MgCu2TiTe4 (I-4)

MgCu2TiTe4 was derived from MgCu2SnTe4 (I-4; itself made from Cu2ZnSnS4 by substitution) by replacing Sn by Ti.

Method
The geometry is from PBE (VASP, 500 eV cutoff) under symmetry constraints. Values from the machine-learned potential PET-MAD-S 1.6 follow a separate relaxation.

Computing times, on virtual CPUs of a shared server
Method | k-points | One run
PBE (VASP) | 9×9×9 | 4.6 min on 6 CPUs
PET-MAD-S 1.6 | n/a | under 1 s on 1 CPU
One run is the wall time to compute the 8-atom cell from scratch, at fixed geometry with those k-points, plus any analysis of its bands, orbitals and charges, which differs between methods.

Spin-orbit coupling is left out of the properties listed below, though the crystal holds Te.

Structure
data_MgCu2TiTe4
_symmetry_space_group_name_H-M 'I-4'
_symmetry_Int_Tables_number 82
_cell_length_a 6.191
_cell_length_b 6.191
_cell_length_c 12.248
_cell_angle_alpha 90
_cell_angle_beta 90
_cell_angle_gamma 90
loop_
_atom_site_label
_atom_site_fract_x
_atom_site_fract_y
_atom_site_fract_z
Mg1 0 0.5 0.25
Cu1 0 0 0
Cu2 0.5 0 0.25
Ti1 0 0 0.5
Te1 0.2626 0.2336 0.1198

Mg has 4 Te at 2.81 Å; Ti has 4 Te at 2.65 Å; Cu has 4 Te at 2.61 to 2.62 Å.

Stability
At 0 K, PET-MAD-S 1.6 finds no imaginary vibration in a supercell of 64 atoms.

Properties
Method | Band gap (eV) | Formation energy (eV/atom) | Volume per atom (Å³) | Bulk modulus (GPa)
PBE | 0.54 | −0.398 | 29.34 | n/a
PET-MAD-S 1.6 | n/a | −0.522 | 28.72 | 50

In PBE the gap is indirect; the valence edge is mainly Cu d and Te p; the conduction edge is mainly Ti d.